Relaxed structures: Al2PAs

In strained Al2PAs, one As atom in 7 was replaced by S, Ge or Sn. All runs used one cell of 28 atoms, in which the atoms and the lattice normal to the strained plane relaxed.

S substituting for As in Al2PAs (R3m), under +1.2% of biaxial strain in the (0001) plane ({111} on the underlying cubic axes), 1 in 7, relaxed in PBEsol (GPAW):
{"group": "R3", "cell": {"a": 10.554, "c": 19.047}, "sites": [["Al", "3a", 0, 0, 0.2879], ["Al", "3a", 0, 0, 0.7824], ["Al", "9b", 0.0459, 0.2376, 0.4477], ["Al", "9b", 0.0471, 0.2377, 0.9542], ["Al", "9b", 0.1422, 0.714, 0.7827], ["Al", "9b", 0.1462, 0.717, 0.2886], ["As", "9b", 0.051, 0.2402, 0.5766], ["As", "9b", 0.1411, 0.7145, 0.9114], ["P", "3a", 0, 0, 0.4116], ["P", "9b", 0.0467, 0.2351, 0.0777], ["P", "9b", 0.1441, 0.7146, 0.4132], ["S", "3a", 0, 0, 0.9112]]}

Ge substituting for As in Al2PAs (R3m), under +1.2% of biaxial strain in the (0001) plane ({111} on the underlying cubic axes), 1 in 7, relaxed in PBEsol (GPAW):
{"group": "R3", "cell": {"a": 10.554, "c": 19.337}, "sites": [["Al", "3a", 0, 0, 0.2885], ["Al", "3a", 0, 0, 0.7822], ["Al", "9b", 0.047, 0.236, 0.956], ["Al", "9b", 0.0489, 0.2387, 0.4498], ["Al", "9b", 0.1417, 0.7145, 0.2878], ["Al", "9b", 0.143, 0.7148, 0.7825], ["As", "9b", 0.0479, 0.2381, 0.5775], ["As", "9b", 0.144, 0.7156, 0.9102], ["Ge", "3a", 0, 0, 0.9085], ["P", "3a", 0, 0, 0.4116], ["P", "9b", 0.0481, 0.2395, 0.079], ["P", "9b", 0.1421, 0.7143, 0.4103]]}

Sn substituting for As in Al2PAs (R3m), under +1.2% of biaxial strain in the (0001) plane ({111} on the underlying cubic axes), 1 in 7, relaxed in PBEsol (GPAW):
{"group": "R3", "cell": {"a": 10.554, "c": 19.512}, "sites": [["Al", "3a", 0, 0, 0.2887], ["Al", "3a", 0, 0, 0.7756], ["Al", "9b", 0.0497, 0.2382, 0.451], ["Al", "9b", 0.05, 0.2491, 0.9589], ["Al", "9b", 0.1397, 0.7134, 0.2875], ["Al", "9b", 0.1434, 0.7159, 0.7822], ["As", "9b", 0.0464, 0.2355, 0.5777], ["As", "9b", 0.1447, 0.7141, 0.9092], ["P", "3a", 0, 0, 0.4114], ["P", "9b", 0.0492, 0.2417, 0.0804], ["P", "9b", 0.1405, 0.7149, 0.4086], ["Sn", "3a", 0, 0, 0.9078]]}
